Relaxed structures: CaB6

In CaB6, every Ca atom was replaced by Sr, Ba or La. Each began in the structure of CaB6, and the atoms and the lattice relaxed within its symmetry.

CaB6 (Pm-3m), relaxed in MS0 (VASP):
{"group": "Pm-3m", "cell": {"a": 4.137}, "sites": [["B", "6f", 0.202, 0.5, 0.5], ["Ca", "1a", 0, 0, 0]]}

CaB6 (Pm-3m), relaxed in revPBE0 (VASP):
{"group": "Pm-3m", "cell": {"a": 4.154}, "sites": [["B", "6f", 0.2029, 0.5, 0.5], ["Ca", "1a", 0, 0, 0]]}

CaB6 (Pm-3m), relaxed in HSE06 (our DFT code):
{"group": "Pm-3m", "cell": {"a": 4.135}, "sites": [["B", "6f", 0.2025, 0.5, 0.5], ["Ca", "1a", 0, 0, 0]]}

SrB6 (Pm-3m), relaxed in MS0 (VASP):
{"group": "Pm-3m", "cell": {"a": 4.187}, "sites": [["B", "6f", 0.2034, 0.5, 0.5], ["Sr", "1a", 0, 0, 0]]}

SrB6 (Pm-3m), relaxed in revPBE0 (VASP):
{"group": "Pm-3m", "cell": {"a": 4.202}, "sites": [["B", "6f", 0.2042, 0.5, 0.5], ["Sr", "1a", 0, 0, 0]]}

SrB6 (Pm-3m), relaxed in HSE06 (our DFT code):
{"group": "Pm-3m", "cell": {"a": 4.183}, "sites": [["B", "6f", 0.2039, 0.5, 0.5], ["Sr", "1a", 0, 0, 0]]}

BaB6 (Pm-3m), relaxed in LDA (Quantum ESPRESSO):
{"group": "Pm-3m", "cell": {"a": 4.217}, "sites": [["B", "6f", 0.205, 0.5, 0.5], ["Ba", "1a", 0, 0, 0]]}

BaB6 (Pm-3m), relaxed in MS0 (VASP):
{"group": "Pm-3m", "cell": {"a": 4.257}, "sites": [["B", "6f", 0.2054, 0.5, 0.5], ["Ba", "1a", 0, 0, 0]]}

BaB6 (Pm-3m), relaxed in revPBE0 (VASP):
{"group": "Pm-3m", "cell": {"a": 4.273}, "sites": [["B", "6f", 0.2063, 0.5, 0.5], ["Ba", "1a", 0, 0, 0]]}

BaB6 (Pm-3m), relaxed in HSE06 (our DFT code):
{"group": "Pm-3m", "cell": {"a": 4.256}, "sites": [["B", "6f", 0.2059, 0.5, 0.5], ["Ba", "1a", 0, 0, 0]]}

LaB6 (Pm-3m), relaxed in MS0 (VASP):
{"group": "Pm-3m", "cell": {"a": 4.141}, "sites": [["B", "6f", 0.1999, 0.5, 0.5], ["La", "1a", 0, 0, 0]]}

LaB6 (Pm-3m), relaxed in HSE06 (our DFT code):
{"group": "Pm-3m", "cell": {"a": 4.14}, "sites": [["B", "6f", 0.2003, 0.5, 0.5], ["La", "1a", 0, 0, 0]]}

LaB6 (Pm-3m), held on the lattice of CaB6, relaxed in r2SCAN (our DFT code):
{"group": "Pm-3m", "cell": {"a": 4.137}, "sites": [["B", "6f", 0.1999, 0.5, 0.5], ["La", "1a", 0, 0, 0]]}

LaB6 (Pm-3m), held on the lattice of CaB6, relaxed in LDA (Quantum ESPRESSO):
{"group": "Pm-3m", "cell": {"a": 4.092}, "sites": [["B", "6f", 0.1998, 0.5, 0.5], ["La", "1a", 0, 0, 0]]}

LaB6 (Pm-3m), held on the lattice of CaB6, relaxed in MS0 (VASP):
{"group": "Pm-3m", "cell": {"a": 4.137}, "sites": [["B", "6f", 0.1998, 0.5, 0.5], ["La", "1a", 0, 0, 0]]}

LaB6 (Pm-3m), held on the lattice of CaB6, relaxed in HSE06 (our DFT code):
{"group": "Pm-3m", "cell": {"a": 4.135}, "sites": [["B", "6f", 0.2003, 0.5, 0.5], ["La", "1a", 0, 0, 0]]}
